Monoclinic CaZrO3 from first principles

The starting structure is that of Tb2O3 (C2/m), with Tb replaced by equal parts of Ca and Zr in one ordered arrangement.

VASP relaxed the cell in r2SCAN, with PBE PAW potentials (O, Ca_sv, Zr_sv), a 520 eV cutoff, Gaussian smearing of 0.02 eV. That geometry also served for mBJ (VASP).

Computing times, on virtual CPUs of a shared server
Method | k-points | One run
r2SCAN (VASP) | 7×7×3 | not given
r2SCAN (GPAW) | 7×7×3 | 62 min on 8 CPUs
mBJ (VASP) | 7×7×3 | not given
One run is the wall time to compute the 15-atom cell from scratch, at fixed geometry with those k-points, plus any analysis of its bands, orbitals and charges, which differs between methods.

A machine-learned potential finds that this structure, once disturbed, distorts and gains at least 7 meV per atom.

data_CaZrO3
_symmetry_space_group_name_H-M 'Cm'
_symmetry_Int_Tables_number 8
_cell_length_a 14.087
_cell_length_b 3.354
_cell_length_c 8.455
_cell_angle_alpha 90
_cell_angle_beta 100.71
_cell_angle_gamma 90
loop_
_atom_site_label
_atom_site_fract_x
_atom_site_fract_y
_atom_site_fract_z
O1 0.4953 0 0.9976
O2 0.5307 0 0.6785
O3 0.4609 0 0.3421
O4 0.2309 0 0.5961
O5 0.8138 0 0.3822
O6 0.1625 0 0.9417
O7 0.1091 0 0.2678
O8 0.8831 0 0.7053
O9 0.8365 0 0.0485
Ca1 0.308 0 0.8673
Ca2 0.688 0 0.1348
Ca3 0.6348 0 0.4823
Zr1 0.0283 0 0.8297
Zr2 0.9606 0 0.2016
Zr3 0.3576 0 0.5244

Property | r2SCAN | mBJ
Band gap (eV) | 3.55 | 4.18
Formation energy (eV/atom) | −3.527 | n/a
Volume per atom (Å³) | 13.08 | n/a
Harmonic-mean electron mass (m_e) | 1.214 | n/a

In r2SCAN the gap is indirect; the valence edge is mainly O p; the conduction edge is mainly Zr d.

A sample of this composition has been made, with a cell that fits Pnma (quoted by Alay-e-Abbas et al., 2017).

At 0 K, the machine-learned potential MACE-MPA-0 finds it unstable, with imaginary vibration at the zone centre (down to 49i cm⁻¹).